NdFeCo4Si3 (Cmcm)

The starting structure is that of LaCo5P3 (Cmcm), with La replaced by Nd, the Co on one of its sites replaced by Fe, and P replaced by Si.

VASP relaxed the atoms and the lattice in PBE, with PBE PAW potentials (Si, Fe_pv, Co, Nd_3), a 520 eV cutoff, Gaussian smearing of 0.1 eV and 7×7×3 k-points along the computed cell's own vectors. The spins are collinear and spin–orbit coupling is left out, so no moment has an orbital part. An atom's moment is the part within a sphere round it, so the atoms' moments needn't add up to the cell's. In a test, such moments on V to Ni lay typically 0.2 to 0.4 μB from measured ordered moments. In a test, a search of spin orders like the one below ended with antiparallel spins for three in four known antiferromagnets, and with parallel ones for seven in eight ferromagnets.

Computing times, on virtual CPUs of a shared Intel Xeon server
Method | k-points | Work | Runs | Total CPU time
PBE (VASP) | 7×7×3 | 1 cell of 18 atoms, relaxed | 5 | 4.5 h
A total includes any relaxation, mostly from another method's geometry, and further runs for band edges, spin states, other properties or references, whose cells and meshes can differ.

The 4f electrons of Nd are frozen in the core, as in Nd³⁺, so no computed moment includes theirs. By Hund's rules the free ion has 3.27 μB, from spin and orbit together, and a crystal's field can lower that. The PBE formation energy is against the pure elements, each relaxed by the same method, and has no fitted corrections. In a test on known compounds, such values lay typically 0.05 eV per atom from measured enthalpies, and over 0.18 in one case of ten. It doesn't show whether the crystal is stable against other compounds.

Property | Method and value
Net spin moment of the 18-atom cell, without the 4f electrons of Nd | PBE gives 9.05 μB
Formation energy | PBE gives −0.544 eV/atom
Volume | PBE gives 14.02 Å³ per atom

In PBE the state given has parallel spins, and no gap or one of under 0.1 eV. Its spins started with sizes of 3 μB on Fe and 2.5 μB on Co. The crystal was first relaxed from a start with parallel spins, and two other patterns of signs were then tried at that geometry. The first state is the one given. The nearest other had antiparallel spins that cancel, and lay 12 meV per atom of Co or Fe above it. An order that wasn't tried may lie lower. The relaxation kept the symmetry of the atoms and their starting spins. Any distortions of under 0.02 Å were then averaged out.

The crystal is orthorhombic (Cmcm). Its 18-atom cell in extended XYZ format, in Å:
18
Lattice="1.9229 -6.0575 0 1.9229 6.0575 0 0 0 10.8354" pbc="T T T"
Si 1.923 -1.129 2.709
Si 1.923 1.129 8.127
Si 1.923 4.459 5.865
Si 1.923 -4.459 4.97
Si 1.923 -4.459 0.448
Si 1.923 4.459 10.388
Fe 1.923 0 5.418
Fe 1.923 0 0
Co 1.923 5.604 1.49
Co 1.923 5.604 3.928
Co 1.923 -2.266 4.749
Co 1.923 2.266 6.087
Co 1.923 2.266 10.166
Co 1.923 -2.266 0.669
Co 1.923 -5.604 6.907
Co 1.923 -5.604 9.346
Nd 1.923 2.248 2.709
Nd 1.923 -2.248 8.127

Spin moments in μB, without the 4f electrons of Nd, in the same order of atoms:
PBE: −0.01 −0.01 −0.02 −0.02 −0.02 −0.02 2.48 2.48 0.80 0.80 0.36 0.36 0.36 0.36 0.80 0.80 −0.06 −0.06